Relaxed structures: In6AlP5Sb2

In In6AlP5Sb2, one Sb atom in 4 (site 1 of 2) was replaced by Ge or As. All runs used one cell of 28 atoms, in which the atoms and the lattice relaxed.

Ge substituting for Sb (site 1 of 2) in In6AlP5Sb2 (P1), 1 in 4, spin-polarized, relaxed in r2SCAN:
28
Lattice="-7.0485 2.0741 0.0333 -0.0007 8.2941 -0.0007 1.3417 4.148 -12.8273" pbc="T T T"
In 1.248 4.148 -12.496
P -1.3 8.273 -12.483
In 1.234 8.294 -12.506
P -1.292 12.465 -12.475
In -2.013 10.367 -11.203
In -1.94 6.226 -11.05
P -4.398 6.242 -10.354
P -4.416 10.347 -10.357
In -4.918 12.449 -8.97
In -5.065 8.286 -8.925
Ge -0.621 6.223 -8.796
Sb -0.66 10.368 -8.746
In -1.362 4.299 -7.162
In -1.375 8.146 -7.168
P -3.885 4.155 -6.598
P -3.892 8.286 -6.608
Al -4.496 6.229 -5.463
Al -4.479 10.36 -5.474
P 0.178 4.156 -5.108
P 0.187 8.287 -5.123
In -0.633 2.07 -3.873
In -0.617 6.227 -3.831
P -3.165 6.221 -3.454
P -3.17 10.368 -3.461
In -3.642 4.145 -2.015
In -3.627 8.299 -2.011
Sb -6.374 4.145 -1.355
Sb -6.353 8.295 -1.333

Ge substituting for Sb (site 1 of 2) in In6AlP5Sb2 (P1), 1 in 4, spin-polarized, relaxed in PBEsol:
28
Lattice="-7.0165 2.0626 0.0339 -0.001 8.2473 -0.0009 1.3368 4.1248 -12.7672" pbc="T T T"
In 1.24 4.125 -12.43
P -1.294 8.226 -12.427
In 1.228 8.245 -12.437
P -1.287 12.396 -12.422
In -2.003 10.31 -11.153
In -1.936 6.191 -11.007
P -4.376 6.207 -10.3
P -4.392 10.287 -10.301
In -5.035 8.239 -8.877
In -4.898 12.378 -8.924
Ge -0.614 6.189 -8.765
Sb -0.659 10.31 -8.705
In -1.357 4.28 -7.13
In -1.367 8.096 -7.135
P -3.864 4.132 -6.569
P -3.869 8.24 -6.578
Al -4.46 10.303 -5.45
Al -4.477 6.193 -5.44
P 0.172 4.133 -5.085
P 0.182 8.241 -5.1
In -0.632 2.059 -3.853
In -0.614 6.192 -3.811
P -3.148 6.186 -3.438
P -3.154 10.311 -3.443
In -3.622 4.123 -2.008
In -3.608 8.251 -2.005
Sb -6.342 4.121 -1.347
Sb -6.321 8.247 -1.322

As substituting for Sb (site 1 of 2) in In6AlP5Sb2 (P1), 1 in 4, relaxed in r2SCAN:
28
Lattice="-7.0068 2.1172 -0.0023 -0.0002 8.4681 0 1.2696 4.234 -12.6429" pbc="T T T"
In 1.201 4.236 -12.364
In 1.178 8.466 -12.386
P -1.358 8.446 -12.291
P -1.347 12.724 -12.265
In -2.075 10.575 -11.063
In -2.008 6.362 -10.926
P -4.452 6.368 -10.204
P -4.483 10.567 -10.228
In -4.936 12.701 -8.863
In -5.06 8.468 -8.841
As -0.698 6.351 -8.61
Sb -0.704 10.588 -8.639
In -1.362 4.314 -7.103
In -1.383 8.391 -7.121
P -3.878 4.25 -6.514
P -3.906 8.452 -6.531
Al -4.481 6.356 -5.4
Al -4.466 10.58 -5.426
P 0.161 8.452 -5.064
P 0.157 4.25 -5.037
In -0.625 2.11 -3.839
In -0.616 6.358 -3.787
P -3.159 6.356 -3.392
P -3.161 10.581 -3.421
In -3.64 4.221 -2.009
In -3.621 8.482 -1.99
Sb -6.358 4.23 -1.356
Sb -6.334 8.472 -1.324

As substituting for Sb (site 1 of 2) in In6AlP5Sb2 (P1), 1 in 4, relaxed in PBEsol:
28
Lattice="-6.9737 2.1088 -0.0038 -0.0003 8.4341 0.0001 1.2609 4.2169 -12.5762" pbc="T T T"
In 1.193 4.217 -12.293
In 1.17 8.432 -12.315
P -1.355 8.412 -12.23
P -1.344 12.673 -12.203
In -2.072 10.532 -11.014
In -2.004 6.337 -10.876
P -4.464 10.524 -10.169
P -4.434 6.342 -10.145
In -5.036 8.434 -8.793
In -4.912 12.65 -8.814
As -0.697 6.325 -8.57
Sb -0.702 10.546 -8.601
In -1.358 4.296 -7.067
In -1.381 8.358 -7.085
P -3.859 4.232 -6.478
P -3.887 8.418 -6.495
Al -4.461 6.33 -5.373
Al -4.447 10.537 -5.402
P 0.15 4.233 -5.009
P 0.153 8.418 -5.038
In -0.624 2.102 -3.82
In -0.614 6.333 -3.767
P -3.142 6.33 -3.371
P -3.146 10.539 -3.401
In -3.622 4.204 -2.002
In -3.598 8.449 -1.983
Sb -6.327 4.212 -1.348
Sb -6.299 8.437 -1.316
